Relaxed structures: NiMn

In NiMn, one Mn atom in 16 was replaced by Li, W or Pt. All runs used one cell of 32 atoms, in which the atoms and the lattice relaxed.

Li substituting for Mn in NiMn (Pm-3m), 1 in 16, spin-polarized, relaxed in r2SCAN:
{"group": "Fm-3m", "cell": {"a": 11.646}, "sites": [["Li", "4a", 0, 0, 0], ["Mn", "4b", 0, 0, 0.5], ["Mn", "8c", 0.25, 0.25, 0.25], ["Mn", "24d", 0, 0.25, 0.25], ["Mn", "24e", 0, 0, 0.2479], ["Ni", "32f", 0.1246, 0.1246, 0.3754], ["Ni", "32f", 0.1256, 0.1256, 0.1256]]}

Li substituting for Mn in NiMn (Pm-3m), 1 in 16, spin-polarized, relaxed in PBEsol:
{"group": "Fm-3m", "cell": {"a": 11.452}, "sites": [["Li", "4a", 0, 0, 0], ["Mn", "4b", 0, 0, 0.5], ["Mn", "8c", 0.25, 0.25, 0.25], ["Mn", "24d", 0, 0.25, 0.25], ["Mn", "24e", 0, 0, 0.2479], ["Ni", "32f", 0.1246, 0.1246, 0.3754], ["Ni", "32f", 0.1259, 0.1259, 0.1259]]}

Li substituting for Mn in NiMn (Pm-3m), 1 in 16, spin-polarized, relaxed in r2SCAN+rVV10:
{"group": "Fm-3m", "cell": {"a": 11.599}, "sites": [["Li", "4a", 0, 0, 0], ["Mn", "4b", 0, 0, 0.5], ["Mn", "8c", 0.25, 0.25, 0.25], ["Mn", "24d", 0, 0.25, 0.25], ["Mn", "24e", 0, 0, 0.2479], ["Ni", "32f", 0.1246, 0.1246, 0.3754], ["Ni", "32f", 0.1256, 0.1256, 0.1256]]}

W substituting for Mn in NiMn (Pm-3m), 1 in 16, spin-polarized, relaxed in r2SCAN:
{"group": "Fm-3m", "cell": {"a": 11.701}, "sites": [["Mn", "4b", 0, 0, 0.5], ["Mn", "8c", 0.25, 0.25, 0.25], ["Mn", "24d", 0, 0.25, 0.25], ["Mn", "24e", 0, 0, 0.2519], ["Ni", "32f", 0.1245, 0.1245, 0.1245], ["Ni", "32f", 0.1251, 0.1251, 0.3749], ["W", "4a", 0, 0, 0]]}

W substituting for Mn in NiMn (Pm-3m), 1 in 16, spin-polarized, relaxed in PBEsol:
{"group": "Fm-3m", "cell": {"a": 11.473}, "sites": [["Mn", "4b", 0, 0, 0.5], ["Mn", "8c", 0.25, 0.25, 0.25], ["Mn", "24d", 0, 0.25, 0.25], ["Mn", "24e", 0, 0, 0.2463], ["Ni", "32f", 0.1241, 0.1241, 0.3759], ["Ni", "32f", 0.1278, 0.1278, 0.1278], ["W", "4a", 0, 0, 0]]}

W substituting for Mn in NiMn (Pm-3m), 1 in 16, spin-polarized, relaxed in r2SCAN+rVV10:
{"group": "Fm-3m", "cell": {"a": 11.657}, "sites": [["Mn", "4b", 0, 0, 0.5], ["Mn", "8c", 0.25, 0.25, 0.25], ["Mn", "24d", 0, 0.25, 0.25], ["Mn", "24e", 0, 0, 0.2519], ["Ni", "32f", 0.1247, 0.1247, 0.1247], ["Ni", "32f", 0.125, 0.125, 0.375], ["W", "4a", 0, 0, 0]]}

Pt substituting for Mn in NiMn (Pm-3m), 1 in 16, spin-polarized, relaxed in r2SCAN:
{"group": "Fm-3m", "cell": {"a": 11.671}, "sites": [["Mn", "4b", 0, 0, 0.5], ["Mn", "8c", 0.25, 0.25, 0.25], ["Mn", "24d", 0, 0.25, 0.25], ["Mn", "24e", 0, 0, 0.2452], ["Ni", "32f", 0.1243, 0.1243, 0.3757], ["Ni", "32f", 0.1288, 0.1288, 0.1288], ["Pt", "4a", 0, 0, 0]]}

Pt substituting for Mn in NiMn (Pm-3m), 1 in 16, spin-polarized, relaxed in PBEsol:
{"group": "Fm-3m", "cell": {"a": 11.492}, "sites": [["Mn", "4b", 0, 0, 0.5], ["Mn", "8c", 0.25, 0.25, 0.25], ["Mn", "24d", 0, 0.25, 0.25], ["Mn", "24e", 0, 0, 0.245], ["Ni", "32f", 0.1242, 0.1242, 0.3758], ["Ni", "32f", 0.1295, 0.1295, 0.1295], ["Pt", "4a", 0, 0, 0]]}

Pt substituting for Mn in NiMn (Pm-3m), 1 in 16, spin-polarized, relaxed in r2SCAN+rVV10:
{"group": "Fm-3m", "cell": {"a": 11.623}, "sites": [["Mn", "4b", 0, 0, 0.5], ["Mn", "8c", 0.25, 0.25, 0.25], ["Mn", "24d", 0, 0.25, 0.25], ["Mn", "24e", 0, 0, 0.2453], ["Ni", "32f", 0.1244, 0.1244, 0.3756], ["Ni", "32f", 0.1287, 0.1287, 0.1287], ["Pt", "4a", 0, 0, 0]]}
